Relaxed structures: MoSTe

In a sheet of MoSTe, one S atom in 12 was replaced by Se or Br. All runs used one cell of 36 atoms, in which the atoms and the in-plane lattice relaxed.

Se substituting for S in a sheet of MoSTe, 1 in 12, relaxed in PBE (GPAW):
36
Lattice="-10.1016 5.8322 0 0 -11.6643 0 0 0 16.3957" pbc="T T F"
Se -8.418 -4.86 6.329
S -3.364 -7.778 6.52
S -0.008 -7.755 6.511
S -5.029 -4.864 6.511
S -1.684 -4.86 6.519
S -0.014 -1.961 6.511
S -6.727 -1.923 6.511
S -3.37 -1.946 6.52
S -8.418 0.976 6.52
S -5.051 0.972 6.519
S -1.706 0.968 6.511
S -6.72 3.871 6.511
Mo -0.03 -9.703 7.969
Mo -5.047 -6.806 7.988
Mo -1.684 -6.799 7.994
Mo -6.704 -3.871 7.969
Mo -3.363 -3.89 7.994
Mo -0.004 -3.891 7.994
Mo -8.418 -0.968 7.988
Mo -5.05 -0.967 7.994
Mo -1.687 -0.974 7.988
Mo -6.731 1.941 7.994
Mo -3.372 1.942 7.994
Mo -8.418 4.825 7.969
Te -8.418 -4.86 9.821
Te -3.369 -7.775 9.891
Te 0 -7.777 9.885
Te -5.052 -4.86 9.885
Te -1.684 -4.86 9.896
Te -6.735 -1.945 9.885
Te -3.366 -1.943 9.891
Te 0.001 -1.943 9.885
Te -8.418 0.97 9.891
Te -5.051 0.972 9.896
Te -1.683 0.972 9.885
Te -6.735 3.889 9.885

Br substituting for S in a sheet of MoSTe, 1 in 12, relaxed in PBE (GPAW):
36
Lattice="-10.1475 5.8586 0 0 -11.7173 0 0 0 16.3957" pbc="T T F"
Br -8.456 -4.882 6.24
S -3.384 -7.81 6.542
S -0.023 -7.764 6.52
S -5.021 -4.886 6.52
S -1.691 -4.882 6.544
S -3.381 -1.952 6.542
S -0.03 -1.996 6.52
S -6.742 -1.905 6.52
S -8.456 0.974 6.542
S -5.074 0.976 6.544
S -1.744 0.972 6.52
S -6.735 3.862 6.52
Mo -0.091 -9.712 7.948
Mo -6.674 -3.853 7.948
Mo -8.456 4.777 7.948
Mo -5.075 -6.835 7.995
Mo -1.695 -6.833 8.001
Mo -3.379 -3.904 8.001
Mo 0 -3.91 8.001
Mo -8.456 -0.978 7.995
Mo -5.07 -0.974 8.001
Mo -1.69 -0.976 7.995
Mo -6.765 1.949 8.001
Mo -3.386 1.955 8.001
Te -8.456 -4.882 9.733
Te -1.687 -10.734 9.882
Te -3.388 -7.808 9.892
Te -0.004 -7.818 9.882
Te -5.078 -4.876 9.882
Te -1.691 -4.882 9.906
Te -6.761 -1.96 9.882
Te -3.377 -1.95 9.892
Te -8.456 0.97 9.892
Te -5.074 0.976 9.906
Te -10.14 3.906 9.882
Te -6.773 3.906 9.882
